Relaxed structures: GaAlAsSb

Films of GaAlAsSb with (11-20) faces were cut to different thicknesses. Each has the bulk's composition, and bare surfaces. Indices refer to the conventional cell of the ordered crystal (P3m1). The in-plane lattice was held at the bulk's, and all atoms relaxed.

The (11-20) surface of GaAlAsSb (P3m1), 6.3 Å film, relaxed in PBEsol (GPAW):
12
Lattice="6.8824 0 0 0 7.2321 0 0 0 17.1754" pbc="T T F"
Sb 4.341 1.401 6.153
As 0.893 5.922 6.389
Al 3.211 6.405 6.927
Ga 6.758 0.828 6.985
Al 3.473 2.199 8.588
As 0.963 2.427 8.588
Sb 4.433 4.734 8.588
Ga 0.258 4.92 8.588
Ga 6.758 0.828 10.191
Al 3.211 6.405 10.249
As 0.893 5.922 10.786
Sb 4.341 1.401 11.022

The (11-20) surface of GaAlAsSb (P3m1), 8.4 Å film, relaxed in PBEsol (GPAW):
16
Lattice="6.8824 0 0 0 7.2321 0 0 0 19.2632" pbc="T T F"
Sb 4.333 1.331 6.03
As 0.887 5.973 6.517
Ga 6.682 0.847 7.082
Al 3.191 6.465 7.083
Al 3.435 2.278 8.362
As 0.949 2.434 8.573
Ga 0.193 4.853 8.607
Sb 4.392 4.747 8.674
Sb 4.392 1.131 10.589
Ga 0.193 1.237 10.656
As 0.949 6.05 10.691
Al 3.435 5.894 10.901
Al 3.191 2.849 12.18
Ga 6.682 4.463 12.181
As 0.887 2.357 12.746
Sb 4.333 4.947 13.233
